Relaxed structures: CaLaNi2Si4

In CaLaNi2Si4, every Ni atom was replaced by Co, Cu, Pd or Pt. Each began in the structure of CaLaNi2Si4, and the atoms and the lattice relaxed within its symmetry.

CaLaNi2Si4 (Amm2), relaxed in PBEsol (our DFT code):
{"group": "Amm2", "cell": {"a": 3.994, "b": 4.118, "c": 16.523}, "sites": [["Ca", "2a", 0, 0, 0.9997], ["La", "2b", 0.5, 0, 0.215], ["Ni", "2a", 0, 0, 0.7863], ["Ni", "2b", 0.5, 0, 0.4265], ["Si", "2a", 0, 0, 0.3581], ["Si", "2a", 0, 0, 0.646], ["Si", "2b", 0.5, 0, 0.5638], ["Si", "2b", 0.5, 0, 0.8587]]}

CaLaNi2Si4 (Amm2), relaxed in optB88-vdW (VASP):
{"group": "Amm2", "cell": {"a": 4.031, "b": 4.181, "c": 16.762}, "sites": [["Ca", "2a", 0, 0, 0.9999], ["La", "2b", 0.5, 0, 0.2152], ["Ni", "2a", 0, 0, 0.7863], ["Ni", "2b", 0.5, 0, 0.4264], ["Si", "2a", 0, 0, 0.3584], ["Si", "2a", 0, 0, 0.6455], ["Si", "2b", 0.5, 0, 0.5636], ["Si", "2b", 0.5, 0, 0.8588]]}

CaLaNi2Si4 (Amm2), relaxed in N12 (VASP):
{"group": "Amm2", "cell": {"a": 3.96, "b": 4.074, "c": 16.418}, "sites": [["Ca", "2a", 0, 0, 0], ["La", "2b", 0.5, 0, 0.2133], ["Ni", "2a", 0, 0, 0.7864], ["Ni", "2b", 0.5, 0, 0.4274], ["Si", "2a", 0, 0, 0.3582], ["Si", "2a", 0, 0, 0.6447], ["Si", "2b", 0.5, 0, 0.5648], ["Si", "2b", 0.5, 0, 0.8592]]}

CaLaNi2Si4 (Amm2), relaxed in r2SCAN+rVV10 (our DFT code):
{"group": "Amm2", "cell": {"a": 4.0, "b": 4.148, "c": 16.63}, "sites": [["Ca", "2a", 0, 0, 0.9995], ["La", "2b", 0.5, 0, 0.2155], ["Ni", "2a", 0, 0, 0.7863], ["Ni", "2b", 0.5, 0, 0.4264], ["Si", "2a", 0, 0, 0.3587], ["Si", "2a", 0, 0, 0.6453], ["Si", "2b", 0.5, 0, 0.5634], ["Si", "2b", 0.5, 0, 0.8589]]}

CaLaNi2Si4 (Amm2), relaxed in HSE06 (our DFT code):
{"group": "Amm2", "cell": {"a": 4.006, "b": 4.146, "c": 16.643}, "sites": [["Ca", "2a", 0, 0, 0.9994], ["La", "2b", 0.5, 0, 0.2159], ["Ni", "2a", 0, 0, 0.7869], ["Ni", "2b", 0.5, 0, 0.4257], ["Si", "2a", 0, 0, 0.3586], ["Si", "2a", 0, 0, 0.6454], ["Si", "2b", 0.5, 0, 0.5637], ["Si", "2b", 0.5, 0, 0.8584]]}

CaLaNi2Si4 (Amm2), relaxed in HSE12 (our DFT code):
{"group": "Amm2", "cell": {"a": 4.001, "b": 4.141, "c": 16.628}, "sites": [["Ca", "2a", 0, 0, 0.9992], ["La", "2b", 0.5, 0, 0.2162], ["Ni", "2a", 0, 0, 0.7871], ["Ni", "2b", 0.5, 0, 0.4256], ["Si", "2a", 0, 0, 0.3587], ["Si", "2a", 0, 0, 0.6452], ["Si", "2b", 0.5, 0, 0.5637], ["Si", "2b", 0.5, 0, 0.8584]]}

CaLaCo2Si4 (Amm2), unstable to distortion according to a learned potential, relaxed in PBEsol (our DFT code):
{"group": "Amm2", "cell": {"a": 3.99, "b": 4.153, "c": 16.318}, "sites": [["Ca", "2a", 0, 0, 0.9996], ["Co", "2a", 0, 0, 0.7876], ["Co", "2b", 0.5, 0, 0.4258], ["La", "2b", 0.5, 0, 0.2143], ["Si", "2a", 0, 0, 0.3574], ["Si", "2a", 0, 0, 0.649], ["Si", "2b", 0.5, 0, 0.5621], ["Si", "2b", 0.5, 0, 0.8582]]}

CaLaCo2Si4 (Amm2), unstable to distortion according to a learned potential, relaxed in N12 (VASP):
{"group": "Amm2", "cell": {"a": 3.947, "b": 4.116, "c": 16.222}, "sites": [["Ca", "2a", 0, 0, 0.9999], ["Co", "2a", 0, 0, 0.7879], ["Co", "2b", 0.5, 0, 0.4262], ["La", "2b", 0.5, 0, 0.2127], ["Si", "2a", 0, 0, 0.3577], ["Si", "2a", 0, 0, 0.6476], ["Si", "2b", 0.5, 0, 0.5629], ["Si", "2b", 0.5, 0, 0.8591]]}

CaLaCo2Si4 (Amm2), unstable to distortion according to a learned potential, relaxed in r2SCAN+rVV10 (our DFT code):
{"group": "Amm2", "cell": {"a": 4.001, "b": 4.19, "c": 16.384}, "sites": [["Ca", "2a", 0, 0, 0.9994], ["Co", "2a", 0, 0, 0.7877], ["Co", "2b", 0.5, 0, 0.4257], ["La", "2b", 0.5, 0, 0.2145], ["Si", "2a", 0, 0, 0.3581], ["Si", "2a", 0, 0, 0.6486], ["Si", "2b", 0.5, 0, 0.5619], ["Si", "2b", 0.5, 0, 0.8581]]}

CaLaCo2Si4 (Amm2), unstable to distortion according to a learned potential, relaxed in HSE06 (our DFT code):
{"group": "Amm2", "cell": {"a": 4.035, "b": 4.209, "c": 16.139}, "sites": [["Ca", "2a", 0, 0, 0], ["Co", "2a", 0, 0, 0.7909], ["Co", "2b", 0.5, 0, 0.4236], ["La", "2b", 0.5, 0, 0.2133], ["Si", "2a", 0, 0, 0.3578], ["Si", "2a", 0, 0, 0.6508], ["Si", "2b", 0.5, 0, 0.5617], ["Si", "2b", 0.5, 0, 0.8558]]}

CaLaCo2Si4 (Amm2), unstable to distortion according to a learned potential, relaxed in HSE12 (our DFT code):
{"group": "Amm2", "cell": {"a": 4.029, "b": 4.207, "c": 16.104}, "sites": [["Ca", "2a", 0, 0, 0.9999], ["Co", "2a", 0, 0, 0.7912], ["Co", "2b", 0.5, 0, 0.4233], ["La", "2b", 0.5, 0, 0.2136], ["Si", "2a", 0, 0, 0.3578], ["Si", "2a", 0, 0, 0.651], ["Si", "2b", 0.5, 0, 0.5615], ["Si", "2b", 0.5, 0, 0.8556]]}

CaLaCu2Si4 (Amm2), relaxed in PBEsol (our DFT code):
{"group": "Amm2", "cell": {"a": 3.999, "b": 4.151, "c": 17.052}, "sites": [["Ca", "2a", 0, 0, 0.0023], ["Cu", "2a", 0, 0, 0.7818], ["Cu", "2b", 0.5, 0, 0.4319], ["La", "2b", 0.5, 0, 0.211], ["Si", "2a", 0, 0, 0.3564], ["Si", "2a", 0, 0, 0.6435], ["Si", "2b", 0.5, 0, 0.5681], ["Si", "2b", 0.5, 0, 0.859]]}

CaLaCu2Si4 (Amm2), relaxed in N12 (VASP):
{"group": "Amm2", "cell": {"a": 3.951, "b": 4.073, "c": 17.096}, "sites": [["Ca", "2a", 0, 0, 0.0026], ["Cu", "2a", 0, 0, 0.7801], ["Cu", "2b", 0.5, 0, 0.4344], ["La", "2b", 0.5, 0, 0.2101], ["Si", "2a", 0, 0, 0.3566], ["Si", "2a", 0, 0, 0.642], ["Si", "2b", 0.5, 0, 0.5691], ["Si", "2b", 0.5, 0, 0.859]]}

CaLaCu2Si4 (Amm2), relaxed in r2SCAN+rVV10 (our DFT code):
{"group": "Amm2", "cell": {"a": 4.009, "b": 4.19, "c": 17.143}, "sites": [["Ca", "2a", 0, 0, 0.002], ["Cu", "2a", 0, 0, 0.7822], ["Cu", "2b", 0.5, 0, 0.4317], ["La", "2b", 0.5, 0, 0.211], ["Si", "2a", 0, 0, 0.3569], ["Si", "2a", 0, 0, 0.6432], ["Si", "2b", 0.5, 0, 0.5679], ["Si", "2b", 0.5, 0, 0.8592]]}

CaLaCu2Si4 (Amm2), relaxed in HSE06 (our DFT code):
{"group": "Amm2", "cell": {"a": 4.0, "b": 4.178, "c": 17.424}, "sites": [["Ca", "2a", 0, 0, 0.0027], ["Cu", "2a", 0, 0, 0.7807], ["Cu", "2b", 0.5, 0, 0.4336], ["La", "2b", 0.5, 0, 0.2099], ["Si", "2a", 0, 0, 0.3564], ["Si", "2a", 0, 0, 0.6431], ["Si", "2b", 0.5, 0, 0.569], ["Si", "2b", 0.5, 0, 0.8585]]}

CaLaCu2Si4 (Amm2), relaxed in HSE12 (our DFT code):
{"group": "Amm2", "cell": {"a": 3.991, "b": 4.169, "c": 17.468}, "sites": [["Ca", "2a", 0, 0, 0.0028], ["Cu", "2a", 0, 0, 0.7805], ["Cu", "2b", 0.5, 0, 0.434], ["La", "2b", 0.5, 0, 0.2097], ["Si", "2a", 0, 0, 0.3564], ["Si", "2a", 0, 0, 0.643], ["Si", "2b", 0.5, 0, 0.5691], ["Si", "2b", 0.5, 0, 0.8585]]}

CaLaPd2Si4 (Amm2), relaxed in PBEsol (our DFT code):
{"group": "Amm2", "cell": {"a": 4.122, "b": 4.248, "c": 17.117}, "sites": [["Ca", "2a", 0, 0, 0.0024], ["La", "2b", 0.5, 0, 0.2112], ["Pd", "2a", 0, 0, 0.784], ["Pd", "2b", 0.5, 0, 0.4294], ["Si", "2a", 0, 0, 0.3562], ["Si", "2a", 0, 0, 0.6426], ["Si", "2b", 0.5, 0, 0.5695], ["Si", "2b", 0.5, 0, 0.8587]]}

CaLaPd2Si4 (Amm2), relaxed in N12 (VASP):
{"group": "Amm2", "cell": {"a": 4.067, "b": 4.195, "c": 17.096}, "sites": [["Ca", "2a", 0, 0, 0.0031], ["La", "2b", 0.5, 0, 0.2097], ["Pd", "2a", 0, 0, 0.783], ["Pd", "2b", 0.5, 0, 0.431], ["Si", "2a", 0, 0, 0.3561], ["Si", "2a", 0, 0, 0.6412], ["Si", "2b", 0.5, 0, 0.5707], ["Si", "2b", 0.5, 0, 0.8592]]}

CaLaPd2Si4 (Amm2), relaxed in r2SCAN+rVV10 (our DFT code):
{"group": "Amm2", "cell": {"a": 4.118, "b": 4.276, "c": 17.288}, "sites": [["Ca", "2a", 0, 0, 0.0021], ["La", "2b", 0.5, 0, 0.2115], ["Pd", "2a", 0, 0, 0.784], ["Pd", "2b", 0.5, 0, 0.4293], ["Si", "2a", 0, 0, 0.3565], ["Si", "2a", 0, 0, 0.6423], ["Si", "2b", 0.5, 0, 0.569], ["Si", "2b", 0.5, 0, 0.8592]]}

CaLaPd2Si4 (Amm2), relaxed in HSE06 (our DFT code):
{"group": "Amm2", "cell": {"a": 4.106, "b": 4.272, "c": 17.387}, "sites": [["Ca", "2a", 0, 0, 0.0022], ["La", "2b", 0.5, 0, 0.2129], ["Pd", "2a", 0, 0, 0.7835], ["Pd", "2b", 0.5, 0, 0.4291], ["Si", "2a", 0, 0, 0.3563], ["Si", "2a", 0, 0, 0.6426], ["Si", "2b", 0.5, 0, 0.5688], ["Si", "2b", 0.5, 0, 0.8585]]}

CaLaPd2Si4 (Amm2), relaxed in HSE12 (our DFT code):
{"group": "Amm2", "cell": {"a": 4.093, "b": 4.265, "c": 17.424}, "sites": [["Ca", "2a", 0, 0, 0.0021], ["La", "2b", 0.5, 0, 0.2133], ["Pd", "2a", 0, 0, 0.7832], ["Pd", "2b", 0.5, 0, 0.4293], ["Si", "2a", 0, 0, 0.3563], ["Si", "2a", 0, 0, 0.6426], ["Si", "2b", 0.5, 0, 0.5687], ["Si", "2b", 0.5, 0, 0.8585]]}

CaLaPt2Si4 (Amm2), relaxed in PBEsol (our DFT code):
{"group": "Amm2", "cell": {"a": 4.172, "b": 4.277, "c": 16.87}, "sites": [["Ca", "2a", 0, 0, 0.0013], ["La", "2b", 0.5, 0, 0.2112], ["Pt", "2a", 0, 0, 0.7854], ["Pt", "2b", 0.5, 0, 0.4284], ["Si", "2a", 0, 0, 0.3566], ["Si", "2a", 0, 0, 0.6428], ["Si", "2b", 0.5, 0, 0.5696], ["Si", "2b", 0.5, 0, 0.8588]]}

CaLaPt2Si4 (Amm2), relaxed in optB88-vdW (VASP):
{"group": "Amm2", "cell": {"a": 4.223, "b": 4.332, "c": 17.063}, "sites": [["Ca", "2a", 0, 0, 0.0014], ["La", "2b", 0.5, 0, 0.2111], ["Pt", "2a", 0, 0, 0.7855], ["Pt", "2b", 0.5, 0, 0.4282], ["Si", "2a", 0, 0, 0.3568], ["Si", "2a", 0, 0, 0.6424], ["Si", "2b", 0.5, 0, 0.5696], ["Si", "2b", 0.5, 0, 0.8589]]}

CaLaPt2Si4 (Amm2), relaxed in N12 (VASP):
{"group": "Amm2", "cell": {"a": 4.122, "b": 4.237, "c": 16.728}, "sites": [["Ca", "2a", 0, 0, 0.0023], ["La", "2b", 0.5, 0, 0.2101], ["Pt", "2a", 0, 0, 0.7851], ["Pt", "2b", 0.5, 0, 0.4292], ["Si", "2a", 0, 0, 0.3562], ["Si", "2a", 0, 0, 0.6417], ["Si", "2b", 0.5, 0, 0.5703], ["Si", "2b", 0.5, 0, 0.8592]]}

CaLaPt2Si4 (Amm2), relaxed in r2SCAN+rVV10 (our DFT code):
{"group": "Amm2", "cell": {"a": 4.173, "b": 4.303, "c": 16.965}, "sites": [["Ca", "2a", 0, 0, 0.001], ["La", "2b", 0.5, 0, 0.2114], ["Pt", "2a", 0, 0, 0.7856], ["Pt", "2b", 0.5, 0, 0.4282], ["Si", "2a", 0, 0, 0.3569], ["Si", "2a", 0, 0, 0.6428], ["Si", "2b", 0.5, 0, 0.569], ["Si", "2b", 0.5, 0, 0.8592]]}

CaLaPt2Si4 (Amm2), relaxed in HSE06 (our DFT code):
{"group": "Amm2", "cell": {"a": 4.159, "b": 4.304, "c": 17.045}, "sites": [["Ca", "2a", 0, 0, 0.0012], ["La", "2b", 0.5, 0, 0.2128], ["Pt", "2a", 0, 0, 0.7852], ["Pt", "2b", 0.5, 0, 0.428], ["Si", "2a", 0, 0, 0.3563], ["Si", "2a", 0, 0, 0.643], ["Si", "2b", 0.5, 0, 0.5685], ["Si", "2b", 0.5, 0, 0.8589]]}

CaLaPt2Si4 (Amm2), relaxed in HSE12 (our DFT code):
{"group": "Amm2", "cell": {"a": 4.15, "b": 4.298, "c": 17.057}, "sites": [["Ca", "2a", 0, 0, 0.001], ["La", "2b", 0.5, 0, 0.2133], ["Pt", "2a", 0, 0, 0.7851], ["Pt", "2b", 0.5, 0, 0.4281], ["Si", "2a", 0, 0, 0.3564], ["Si", "2a", 0, 0, 0.643], ["Si", "2b", 0.5, 0, 0.5684], ["Si", "2b", 0.5, 0, 0.8589]]}

CaLaPt2Si4 (Amm2), held on the lattice of CaLaNi2Si4, relaxed in r2SCAN (our DFT code):
{"group": "Amm2", "cell": {"a": 4.008, "b": 4.164, "c": 16.669}, "sites": [["Ca", "2a", 0, 0, 0.0029], ["La", "2b", 0.5, 0, 0.209], ["Pt", "2a", 0, 0, 0.7831], ["Pt", "2b", 0.5, 0, 0.431], ["Si", "2a", 0, 0, 0.3562], ["Si", "2a", 0, 0, 0.6412], ["Si", "2b", 0.5, 0, 0.5701], ["Si", "2b", 0.5, 0, 0.8605]]}

CaLaPt2Si4 (Amm2), held on the lattice of CaLaNi2Si4, relaxed in PBEsol (our DFT code):
{"group": "Amm2", "cell": {"a": 3.994, "b": 4.118, "c": 16.523}, "sites": [["Ca", "2a", 0, 0, 0.0031], ["La", "2b", 0.5, 0, 0.209], ["Pt", "2a", 0, 0, 0.7827], ["Pt", "2b", 0.5, 0, 0.4314], ["Si", "2a", 0, 0, 0.3562], ["Si", "2a", 0, 0, 0.641], ["Si", "2b", 0.5, 0, 0.5706], ["Si", "2b", 0.5, 0, 0.8601]]}

CaLaPt2Si4 (Amm2), held on the lattice of CaLaNi2Si4, relaxed in N12 (VASP):
{"group": "Amm2", "cell": {"a": 3.96, "b": 4.073, "c": 16.419}, "sites": [["Ca", "2a", 0, 0, 0.0038], ["La", "2b", 0.5, 0, 0.2082], ["Pt", "2a", 0, 0, 0.7824], ["Pt", "2b", 0.5, 0, 0.432], ["Si", "2a", 0, 0, 0.3562], ["Si", "2a", 0, 0, 0.6401], ["Si", "2b", 0.5, 0, 0.5711], ["Si", "2b", 0.5, 0, 0.8601]]}

CaLaPt2Si4 (Amm2), held on the lattice of CaLaNi2Si4, relaxed in r2SCAN+rVV10 (our DFT code):
{"group": "Amm2", "cell": {"a": 4.0, "b": 4.149, "c": 16.628}, "sites": [["Ca", "2a", 0, 0, 0.0029], ["La", "2b", 0.5, 0, 0.209], ["Pt", "2a", 0, 0, 0.783], ["Pt", "2b", 0.5, 0, 0.4311], ["Si", "2a", 0, 0, 0.3563], ["Si", "2a", 0, 0, 0.641], ["Si", "2b", 0.5, 0, 0.5701], ["Si", "2b", 0.5, 0, 0.8605]]}

CaLaPt2Si4 (Amm2), held on the lattice of CaLaNi2Si4, relaxed in HSE06 (our DFT code):
{"group": "Amm2", "cell": {"a": 4.006, "b": 4.146, "c": 16.643}, "sites": [["Ca", "2a", 0, 0, 0.0028], ["La", "2b", 0.5, 0, 0.2099], ["Pt", "2a", 0, 0, 0.7831], ["Pt", "2b", 0.5, 0, 0.4308], ["Si", "2a", 0, 0, 0.3561], ["Si", "2a", 0, 0, 0.6414], ["Si", "2b", 0.5, 0, 0.57], ["Si", "2b", 0.5, 0, 0.8598]]}

CaLaPt2Si4 (Amm2), held on the lattice of CaLaNi2Si4, relaxed in HSE12 (our DFT code):
{"group": "Amm2", "cell": {"a": 3.999, "b": 4.142, "c": 16.628}, "sites": [["Ca", "2a", 0, 0, 0.0026], ["La", "2b", 0.5, 0, 0.2102], ["Pt", "2a", 0, 0, 0.783], ["Pt", "2b", 0.5, 0, 0.4309], ["Si", "2a", 0, 0, 0.3561], ["Si", "2a", 0, 0, 0.6414], ["Si", "2b", 0.5, 0, 0.5699], ["Si", "2b", 0.5, 0, 0.8598]]}
